Relaxed structures: Sr2Au4InSi3

One point defect at a time was put into Sr2Au4InSi3: Si vacancy (4-fold site); Au vacancy (site 1 of 3). The perfect cell has 30 atoms. Its lattice was held, and the atoms relaxed.

Sr2Au4InSi3 (P-4m2), relaxed in PBEsol (VASP):
{"group": "P-4m2", "cell": {"a": 4.351, "c": 10.851}, "sites": [["Au", "1a", 0, 0, 0], ["Au", "1b", 0.5, 0.5, 0], ["Au", "2g", 0, 0.5, 0.3499], ["In", "1c", 0.5, 0.5, 0.5], ["Si", "1d", 0, 0, 0.5], ["Si", "2g", 0, 0.5, 0.1248], ["Sr", "2g", 0, 0.5, 0.7604]]}

A neutral Si vacancy (4-fold site) in Sr2Au4InSi3 (P-4m2), 30-atom cell, relaxed in r2SCAN (VASP):
{"group": "C222", "cell": {"a": 6.208, "b": 18.625, "c": 10.914}, "sites": [["Au", "2a", 0, 0, 0], ["Au", "2b", 0, 0.5, 0], ["Au", "4g", 0, 0.1666, 0], ["Au", "4g", 0, 0.3335, 0], ["Au", "4k", 0.25, 0.25, 0.3511], ["Au", "8l", 0.2188, 0.4076, 0.6543], ["In", "2c", 0, 0.5, 0.5], ["In", "4h", 0, 0.1611, 0.5], ["Si", "4h", 0, 0.3279, 0.5], ["Si", "4k", 0.25, 0.25, 0.1246], ["Si", "8l", 0.2484, 0.4178, 0.8767], ["Sr", "4k", 0.25, 0.25, 0.7634], ["Sr", "8l", 0.2397, 0.082, 0.2398]]}

A neutral Si vacancy (4-fold site) in Sr2Au4InSi3 (P-4m2), 30-atom cell, relaxed in PBEsol (VASP):
{"group": "C222", "cell": {"a": 6.153, "b": 18.46, "c": 10.851}, "sites": [["Au", "2a", 0, 0, 0], ["Au", "2b", 0, 0.5, 0], ["Au", "4g", 0, 0.1671, 0], ["Au", "4g", 0, 0.3332, 0], ["Au", "4k", 0.25, 0.25, 0.3529], ["Au", "8l", 0.2182, 0.4081, 0.6546], ["In", "2c", 0, 0.5, 0.5], ["In", "4h", 0, 0.1598, 0.5], ["Si", "4h", 0, 0.3282, 0.5], ["Si", "4k", 0.25, 0.25, 0.126], ["Si", "8l", 0.2484, 0.4174, 0.8769], ["Sr", "4k", 0.25, 0.25, 0.7622], ["Sr", "8l", 0.2391, 0.082, 0.2398]]}

A neutral Au vacancy (site 1 of 3) in Sr2Au4InSi3 (P-4m2), 30-atom cell, relaxed in r2SCAN (VASP):
{"group": "C222", "cell": {"a": 6.208, "b": 18.625, "c": 10.914}, "sites": [["Au", "2b", 0, 0.5, 0], ["Au", "4g", 0, 0.1574, 0], ["Au", "4g", 0, 0.3217, 0], ["Au", "4k", 0.25, 0.25, 0.3574], ["Au", "8l", 0.2492, 0.4186, 0.6582], ["In", "2c", 0, 0.5, 0.5], ["In", "4h", 0, 0.1614, 0.5], ["Si", "2d", 0, 0, 0.5], ["Si", "4h", 0, 0.3347, 0.5], ["Si", "4k", 0.25, 0.25, 0.1309], ["Si", "8l", 0.2328, 0.4128, 0.8835], ["Sr", "4k", 0.25, 0.25, 0.7557], ["Sr", "8l", 0.2461, 0.0823, 0.231]]}

A neutral Au vacancy (site 1 of 3) in Sr2Au4InSi3 (P-4m2), 30-atom cell, relaxed in PBEsol (VASP):
{"group": "C222", "cell": {"a": 6.153, "b": 18.46, "c": 10.851}, "sites": [["Au", "2b", 0, 0.5, 0], ["Au", "4g", 0, 0.1598, 0], ["Au", "4g", 0, 0.3235, 0], ["Au", "4k", 0.25, 0.25, 0.3569], ["Au", "8l", 0.2498, 0.4186, 0.6572], ["In", "2c", 0, 0.5, 0.5], ["In", "4h", 0, 0.162, 0.5], ["Si", "2d", 0, 0, 0.5], ["Si", "4h", 0, 0.3348, 0.5], ["Si", "4k", 0.25, 0.25, 0.1305], ["Si", "8l", 0.236, 0.4135, 0.883], ["Sr", "4k", 0.25, 0.25, 0.7559], ["Sr", "8l", 0.2471, 0.0825, 0.232]]}
